Relaxed structures: Sc3AsTe2

Films of Sc3AsTe2 with (010) faces were cut to different thicknesses. Each has the bulk's composition, and bare surfaces. Indices refer to the conventional cell of the ordered crystal (C2/c). The in-plane lattice was held at the bulk's, and all atoms relaxed.

The (010) surface of Sc3AsTe2 (C2/c), 6.0 Å film, relaxed in r2SCAN:
12
Lattice="7.0119 -0.0035 0 -2.4084 6.7054 0 0 0 17.2734" pbc="T T F"
Te 0.549 3.352 6.398
As 5.259 -0.003 6.711
Sc 2.968 1.357 6.769
Sc -1.871 5.346 6.769
Te 4.055 3.35 8.383
Sc -0.602 1.676 8.637
Sc 1.7 5.027 8.637
Te 1.753 -0.001 8.891
Sc 2.839 1.992 10.505
Sc 5.27 4.708 10.505
As 0.549 3.352 10.563
Te 5.259 -0.003 10.875

The (010) surface of Sc3AsTe2 (C2/c), 6.0 Å film, relaxed in PBEsol:
12
Lattice="6.9074 0.0003 0 -2.369 6.6199 0 0 0 17.2734" pbc="T T F"
Te 0.542 3.31 6.413
As 5.181 0 6.709
Sc 2.924 1.375 6.784
Sc -1.839 5.245 6.784
Te 3.996 3.31 8.415
Sc -0.592 1.655 8.637
Sc 1.677 4.965 8.637
Te 1.727 0 8.858
Sc 2.799 1.935 10.49
Sc 5.193 4.685 10.49
As 0.542 3.31 10.564
Te 5.181 0 10.861

The (010) surface of Sc3AsTe2 (C2/c), 12.0 Å film, relaxed in r2SCAN:
24
Lattice="7.0119 -0.0035 0 -2.4084 6.7054 0 0 0 23.2754" pbc="T T F"
Te 0.549 3.352 6.274
As 5.259 -0.003 6.625
Sc 2.97 1.361 6.756
Sc -1.873 5.343 6.756
Sc -0.556 1.726 8.441
Sc 1.653 4.978 8.441
Te 4.055 3.35 8.501
Te 1.753 -0.001 8.866
As 0.549 3.352 10.502
Te 5.259 -0.003 10.579
Sc 2.846 1.929 10.777
Sc 5.264 4.771 10.777
Sc -0.66 1.931 12.498
Sc 1.758 4.773 12.498
Te 1.753 -0.001 12.696
As 4.055 3.35 12.773
Te 5.259 -0.003 14.41
Sc 2.95 1.724 14.835
Te 0.549 3.352 14.774
Sc 5.159 4.976 14.835
Sc 6.476 1.359 16.52
Sc 1.633 5.341 16.52
As 1.753 -0.001 16.65
Te 4.055 3.35 17.002

The (010) surface of Sc3AsTe2 (C2/c), 12.0 Å film, relaxed in PBEsol:
24
Lattice="6.9074 0.0003 0 -2.369 6.6199 0 0 0 23.2754" pbc="T T F"
Te 0.542 3.31 6.309
As 5.181 0 6.665
Sc 2.946 1.401 6.841
Sc -1.861 5.219 6.841
Sc -0.54 1.713 8.481
Sc 1.625 4.907 8.481
Te 3.996 3.31 8.586
Te 1.727 0 8.903
As 0.542 3.31 10.492
Te 5.181 0 10.586
Sc 2.82 1.903 10.805
Sc 5.173 4.717 10.805
Sc -0.634 1.903 12.47
Sc 1.719 4.717 12.47
Te 1.727 0 12.689
As 3.996 3.31 12.784
Te 5.181 0 14.373
Te 0.542 3.31 14.689
Sc 2.914 1.713 14.794
Sc 5.078 4.907 14.794
Sc 6.4 1.401 16.435
Sc 1.593 5.219 16.435
As 1.727 0 16.61
Te 3.996 3.31 16.967

The (010) surface of Sc3AsTe2 (C2/c), 18.0 Å film, relaxed in r2SCAN:
36
Lattice="7.0119 -0.0035 0 -2.4084 6.7054 0 0 0 29.2775" pbc="T T F"
Te 0.549 3.352 6.234
As 5.259 -0.003 6.603
Sc 2.984 1.371 6.735
Sc -1.886 5.333 6.735
Sc -0.549 1.732 8.403
Te 4.055 3.35 8.446
Sc 1.647 4.972 8.403
Te 1.753 -0.001 8.818
As 0.549 3.352 10.473
Te 5.259 -0.003 10.569
Sc 2.859 1.951 10.706
Sc 5.251 4.749 10.706
Sc -0.687 1.945 12.445
Sc 1.785 4.758 12.445
Te 1.753 -0.001 12.589
As 4.055 3.35 12.705
Te 5.259 -0.003 14.547
Sc 2.904 1.675 14.639
Sc -1.806 5.029 14.639
Te 0.549 3.352 14.73
As 1.753 -0.001 16.573
Te 4.055 3.35 16.688
Sc 6.495 1.404 16.833
Sc 1.614 5.296 16.833
Sc 2.949 1.398 18.572
Sc -1.851 5.306 18.572
Te 0.549 3.352 18.709
As 5.259 -0.003 18.805
Te 4.055 3.35 20.459
Te 1.753 -0.001 20.831
Sc 6.357 1.617 20.874
Sc 1.752 5.083 20.874
Sc 2.824 1.978 22.543
Sc 5.286 4.722 22.543
As 0.549 3.352 22.674
Te 5.259 -0.003 23.043

The (010) surface of Sc3AsTe2 (C2/c), 18.0 Å film, relaxed in PBEsol:
36
Lattice="6.9074 0.0003 0 -2.369 6.6199 0 0 0 29.2775" pbc="T T F"
Te 0.542 3.31 6.324
As 5.181 0 6.694
Sc 2.937 1.388 6.847
Sc -1.852 5.232 6.847
Sc -0.537 1.718 8.498
Te 3.996 3.31 8.542
Sc 1.622 4.902 8.498
Te 1.727 0 8.907
As 0.542 3.31 10.517
Te 5.181 0 10.619
Sc 2.838 1.929 10.761
Sc 5.155 4.691 10.761
Sc -0.652 1.915 12.478
Sc 1.737 4.705 12.478
Te 1.727 0 12.603
As 3.996 3.31 12.75
Te 5.181 0 14.526
Sc 2.861 1.655 14.639
Sc -1.777 4.965 14.639
Te 0.542 3.31 14.752
As 1.727 0 16.527
Te 3.996 3.31 16.675
Sc 6.375 1.395 16.799
Sc 1.617 5.225 16.799
Sc 2.885 1.381 18.517
Sc -1.801 5.239 18.517
Te 0.542 3.31 18.659
As 5.181 0 18.761
Te 3.996 3.31 20.37
Te 1.727 0 20.735
Sc 6.26 1.593 20.779
Sc 1.732 5.028 20.779
Sc 2.786 1.922 22.43
Sc 5.206 4.698 22.43
As 0.542 3.31 22.583
Te 5.181 0 22.953
